Computed properties of NbWMoO9 (P3m1)

This crystal was modelled from NbWIrO9 (P3m1; itself made from IrO3 by substitution) by replacing Ir by Mo.

How was it computed?
r2SCAN: meta-GGA DFT (our DFT code), gave the structure
PBEsol: plane-wave DFT (our DFT code), relaxed for itself
PET-OMat-S: machine-learned potential, relaxed for itself

Computing times, on virtual CPUs of a shared AMD EPYC server
Method | k-points | One run
r2SCAN (our DFT code) | 7×7×5 | 2.7 min on 1 CPU
r2SCAN (VASP) | 7×7×5 | not given
PBEsol (our DFT code) | 7×7×5 | 2 min on 1 CPU
r2SCAN-L (VASP) | 7×7×5 | not given
r2SCAN (our DFT code, second run) | 7×7×5 | 1.8 min on 1 CPU
HSE06 (our DFT code) | 7×7×5 | 2.4 min on 12 CPUs
PET-OMat-S | n/a | under 1 s on 1 CPU
One run is the wall time to compute the 12-atom cell from scratch, at fixed geometry with those k-points, plus any analysis of its bands, orbitals and charges, which differs between methods.

r2SCAN often misses the gap of magnetic compounds like this one. The density of states is a broadened average over interpolated bands, and can be 20% or more from the value at the Fermi level itself. The spins were started parallel, and another order may lie lower.

What does the calculation predict?
Property | Method and value
Formation energy (eV/atom) | r2SCAN gives −2.185
Spin moment per atom (μB) | r2SCAN gives 0.08, PBEsol gives 0.01
Volume per atom (Å³) | r2SCAN gives 14.40, PET-OMat-S gives 14.85
Bulk modulus (GPa) | PET-OMat-S gives 143
Density of states within 0.4 eV of E_F (states/eV per atom) | r2SCAN gives 0.34, PBEsol gives 0.42

It has no band gap in r2SCAN, and the states at the Fermi level are mainly O p. In VASP, r2SCAN converged to another spin state.

What is known of its stability?
At 0 K, PET-OMat-S finds no imaginary vibration at the zone centre.

Where are the atoms?
{"space_group": "P3m1 (No. 156)", "abc_angstrom": [5.45, 5.45, 6.719], "angles": [90, 90, 120], "sites": [["O", "3d", 0.3302, 0.1651, 0.6524], ["O", "3d", 0.0095, 0.5048, 0.9968], ["O", "3d", 0.1663, 0.3325, 0.324], ["Nb", "1c", 0.6667, 0.3333, 0.8607], ["W", "1b", 0.3333, 0.6667, 0.1912], ["Mo", "1a", 0, 0, 0.5282]]}